Magnetic moments of RbScMnF6 (Imma)

The starting structure is that of CsScCuF6 (Imma), with Cu replaced by Mn, and Cs replaced by Rb.

VASP relaxed the atoms and the lattice in PBE+U, with PBE PAW potentials (F, Sc_sv, Mn_pv, Rb_sv), a 520 eV cutoff, Gaussian smearing of 0.05 eV, U = 3.9 eV on Mn d and 4×4×4 k-points along the computed cell's own vectors. r2SCAN was run once at that geometry, with no U, from the same starting spins. The spins are collinear and spin–orbit coupling is left out, so no moment has an orbital part. An atom's moment is the part within a sphere round it, so the atoms' moments needn't add up to the cell's. In a test, such moments on V to Ni lay typically 0.2 to 0.4 μB from measured ordered moments. In a test, a search of spin orders like the one below ended with antiparallel spins for three in four known antiferromagnets, and with parallel ones for seven in eight ferromagnets.

Computing times, on virtual CPUs of a shared Intel Xeon server
Method | k-points | Work | Runs | Total CPU time
PBE+U (VASP) | 4×4×4 | 1 cell of 18 atoms, relaxed | 7 | 4.9 h
r2SCAN (VASP) | 4×4×4 | 1 cell of 18 atoms, fixed geometry | 1 | 4.6 h
A total includes any relaxation, mostly from another method's geometry, and further runs for band edges, spin states, other properties or references, whose cells and meshes can differ.

A machine-learned potential finds that the relaxed structure, once disturbed, distorts and gains about 12 meV per atom or more. The PBE+U formation energy is against the pure elements, each relaxed by the same method but with no U on Mn. It includes the fitted corrections of Wang et al. (2021) that the Materials Project uses: −0.462 eV for each F and −1.668 eV for each Mn. In a test on known compounds, such values lay typically 0.05 eV per atom from measured enthalpies, and over 0.18 in one case of ten. It doesn't show whether the crystal is stable against other compounds.

The crystal is orthorhombic (Imma). Its 18-atom cell in POSCAR format:
RbScMnF6
1.0
-3.8032 3.9097 5.5208
3.8032 -3.9097 5.5208
3.8032 3.9097 -5.5208
F Sc Mn Rb
12 2 2 2
Direct
0.8074 0.0574 0.75
0.4214 0.6714 0.75
0.8297 0.6865 0.7586
0.4278 0.0711 0.7414
0.8297 0.0711 0.1432
0.4278 0.6865 0.3568
0.1926 0.9426 0.25
0.5786 0.3286 0.25
0.1703 0.3135 0.2414
0.5722 0.9289 0.2586
0.1703 0.9289 0.8568
0.5722 0.3135 0.6432
0.5 0 0.5
0 0 0
0.5 0 0
0.5 0.5 0.5
0.839 0.589 0.25
0.161 0.411 0.75

Spin moments in μB, in the same order of atoms:
PBE+U: 0.00 0.00 −0.02 0.02 0.02 −0.02 0.00 0.00 −0.02 0.02 0.02 −0.02 0.00 0.00 4.67 −4.67 0.00 0.00
r2SCAN: 0.00 0.00 −0.02 0.02 0.02 −0.02 0.00 0.00 −0.02 0.02 0.02 −0.02 0.00 0.00 4.62 −4.62 0.00 0.00

Property | Method and value
Net spin moment of the 18-atom cell | PBE+U gives 0.00 μB, r2SCAN gives 0.00 μB
Formation energy | PBE+U gives −3.592 eV/atom
Volume | PBE+U gives 18.24 Å³ per atom

In PBE+U the state given has antiparallel spins that cancel, and a gap at the computed k-points. Its spins started with sizes of 5 μB on Mn. The crystal was first relaxed from a start with parallel spins, and one other pattern of signs was then tried at that geometry. That lay 6 meV per atom of Mn below the first state, so it was relaxed in its turn and is the one given. The first had parallel spins, with a net moment of 10.00 μB for this cell. So small a difference leaves the true order open. The relaxation kept the symmetry of the atoms and their starting spins. Any distortions of under 0.02 Å were then averaged out.